Crystal record: InAlO2 (Pna21)

This crystal was built from CuGaO2 (Pna21) by replacing Ga by Al, then replacing Cu by In.

The geometry is from HSE06 (our DFT code, 420 eV cutoff) under symmetry constraints. Single-point runs followed with mBJ (VASP). Values from r2SCAN (our DFT code) and the machine-learned potential SevenNet-0 follow a separate relaxation.

Computing times, on virtual CPUs of a shared AMD EPYC server
Method | k-points | One run
HSE06 (our DFT code) | 5×4×5 | 66 s on 4 CPUs
r2SCAN (our DFT code) | 5×4×5 | 76 s on 1 CPU
mBJ (VASP) | 5×4×5 | not given
M06-SX (VASP) | 3×2×3 | not given
SevenNet-0 | n/a | under 1 s on 1 CPU
One run is the wall time to compute the 16-atom cell from scratch, at fixed geometry with those k-points, plus any analysis of its bands, orbitals and charges, which differs between methods.

An atom moved by 1.0 Å as the cell relaxed, so its bonds may not be those that it was built with.

Orthorhombic, Pna21 (No. 33), with a = 5.673 Å, b = 8.130 Å, c = 5.617 Å
O 4a (0.463, 0.009, 0.218), 4a (0.204, 0.229, 0.458)
In 4a (0.100, 0.110, 0.093)
Al 4a (0.475, 0.126, 0.485)

Al has 4 O at 1.74 to 1.77 Å.

Property | Method and value
Band gap (eV) | HSE06 gives 2.06, r2SCAN gives 1.81, mBJ gives 1.74
Formation energy (eV/atom) | HSE06 gives −2.127, r2SCAN gives −2.276, SevenNet-0 gives −2.116
Volume per atom (Å³) | HSE06 gives 16.19, r2SCAN gives 16.11, SevenNet-0 gives 16.68
Bulk modulus (GPa) | SevenNet-0 gives 39
Harmonic-mean electron mass (m_e) | r2SCAN gives 0.776
Harmonic-mean hole mass (m_e) | r2SCAN gives 0.41
Shear modulus (GPa) | SevenNet-0 gives 27
Debye temperature from elasticity (K) | SevenNet-0 gives 321

In HSE06 the gap is indirect. PBEsol in our DFT code disagrees on the harmonic-mean electron mass, giving 1.031 m_e. Local-orbital PBEsol+D3(BJ) in the program SIESTA has no result, as its relaxation didn't settle in 14 steps.

At 0 K, HSE06 finds no imaginary vibration at the zone centre.